Crystal record: Au5NiSb (P4/mmm)

Au5NiSb was built from Pt5NiAs (P4/mmm) by replacing Pt by Au, then replacing As by Sb.

We optimised the atoms and lattice with plane-wave r2SCAN in our DFT code, keeping the symmetry. For comparison we relaxed it with the hybrid HSE06 (our DFT code), PBEsol (our DFT code) and the machine-learned potential PET-OMat-S.

Computing times, on virtual CPUs of a shared AMD EPYC server
Method | k-points | One run
r2SCAN (our DFT code) | 9×9×5 | 57 s on 1 CPU
PBEsol (our DFT code) | 9×9×5 | 36 s on 1 CPU
LAK (VASP) | 9×9×5 | not given
HSE06 (our DFT code) | 7×7×4 | 43 s on 4 CPUs
PET-OMat-S | n/a | under 1 s on 1 CPU
PBEsol+DMFT (w2dynamics) | 8×8×4 | not given
One run is the wall time to compute the 7-atom cell from scratch, at fixed geometry with those k-points, plus any analysis of its bands, orbitals and charges, which differs between methods. DMFT's k-points and times are for primitive cells, which can have fewer atoms, and one run covers its bands and all the iterations of its loop.

The properties listed below are for a state with no moment on Ni. HSE06 tends to make a metal's bands too wide and its moments too large, so a GGA is often nearer to measurement. The density of states is a broadened average over interpolated bands, and can be 20% or more from the value at the Fermi level itself.

Formation energy (eV/atom): r2SCAN gives 0.115, HSE06 gives 0.134, PBEsol gives 0.087, PET-OMat-S gives 0.072
Volume per atom (Å³): r2SCAN gives 18.71, HSE06 gives 18.66, PBEsol gives 18.22, PET-OMat-S gives 19.15
Bulk modulus (GPa): r2SCAN gives 118, HSE06 gives 116, PBEsol gives 131, PET-OMat-S gives 105
Density of states at E_F (states/eV per atom): r2SCAN gives 0.51, HSE06 gives 0.43, PBEsol gives 0.53
Shear modulus (GPa): r2SCAN gives 22, HSE06 gives 26, PBEsol gives 27, PET-OMat-S gives 18
Debye temperature from elasticity (K): r2SCAN gives 155, HSE06 gives 168, PBEsol gives 172, PET-OMat-S gives 142

It has no band gap in r2SCAN. It has none in HSE06 either. Dynamical mean-field theory (PBEsol+DMFT in w2dynamics; U = 8.5 eV and J = 0.93 eV on Ni d; a static U of 2 eV on Sb p) describes the paramagnet at 600 K. Such results depend on U and J, and some true Mott insulators stay metals. The paramagnet is a Fermi liquid. It has a mass enhancement of 1.8 and no large unscreened d moment.

At 0 K, PBEsol finds no imaginary vibration at the zone centre. In r2SCAN it is unstable against its elements.

data_Au5NiSb
_symmetry_space_group_name_H-M 'P4/mmm'
_symmetry_Int_Tables_number 123
_cell_length_a 4.03
_cell_length_b 4.03
_cell_length_c 8.061
_cell_angle_alpha 90
_cell_angle_beta 90
_cell_angle_gamma 90
loop_
_atom_site_label
_atom_site_fract_x
_atom_site_fract_y
_atom_site_fract_z
Ni1 0 0 0
Sb1 0.5 0.5 0.5
Au1 0.5 0.5 0
Au2 0 0.5 0.2438